ScTiPd2 (P4/mmm)

ScTiPd2 was built from ScTiNi2 (P4/mmm) by replacing Ni by Pd.

Our DFT code relaxed the cell in r2SCAN, with our DFT code's soft PAW datasets, plane waves to 500 eV, Gaussian smearing of 0.1 eV. A copy was also relaxed with PBEsol (our DFT code).

Computing times, on virtual CPUs of a shared AMD EPYC server
Method | k-points | One run
r2SCAN (our DFT code) | 12×12×6 | 28 s on 1 CPU
PBEsol (our DFT code) | 12×12×6 | 21 s on 1 CPU
v2-sregTM (VASP) | 12×12×6 | not given
r2SCAN+rVV10 (our DFT code) | 12×12×6 | 20 s on 1 CPU
HSE06 (our DFT code) | 10×10×5 | 30 s on 4 CPUs
One run is the wall time to compute the 4-atom cell from scratch, at fixed geometry with those k-points, plus any analysis of its bands, orbitals and charges, which differs between methods.

The plasma energy is the unscreened one, from the bands' slopes on the Fermi surface, which was sampled on a fine grid of its own, and not on the k-mesh. It is not the plasmon's energy, which is shifted by transitions between bands. Among metals that have been measured, Drude fits to optical data mostly come within 10% of such values for simple and noble metals. They are up to about 40% lower for transition metals and their compounds, and lower still for strongly correlated ones. The mean over directions is a root mean square. The product ρλ of resistivity and mean free path follows from the Fermi surface alone, which was sampled on a fine grid of its own, and not on the k-mesh. It assumes one mean free path λ for all electrons, and gives neither ρ nor λ by itself. The smaller it is, the less resistivity a thin film's or wire's surfaces add. As a guide to real films it is rough: among metals that have been measured, fits to resistivity against thickness match it for some, and are larger for most, at times tenfold. The mean over directions is a harmonic one.

The crystal is tetragonal, P4/mmm (No. 123), with a = 3.191 Å, c = 6.638 Å. Its sites are Sc 1a (0, 0, 0); Ti 1b (0, 0, 1/2); Pd 2h (1/2, 1/2, 0.277).

Property | Method and value
Formation energy (eV/atom) | r2SCAN gives −0.688, PBEsol gives −0.675
Volume per atom (Å³) | r2SCAN gives 16.90, PBEsol gives 16.45
Drude plasma energy (mean over directions), in eV | r2SCAN gives 5.07, PBEsol gives 5.31
Resistivity times mean free path, ρλ (mean over directions), in 10⁻¹⁶ Ω m² | r2SCAN gives 7.82, PBEsol gives 6.98

It has no band gap in r2SCAN, and the states at the Fermi level are mainly Ti d and Sc d. It has none in HSE06 either.

At 0 K, PBEsol finds an imaginary vibration in a supercell of 128 atoms, which may only come from too few k-points.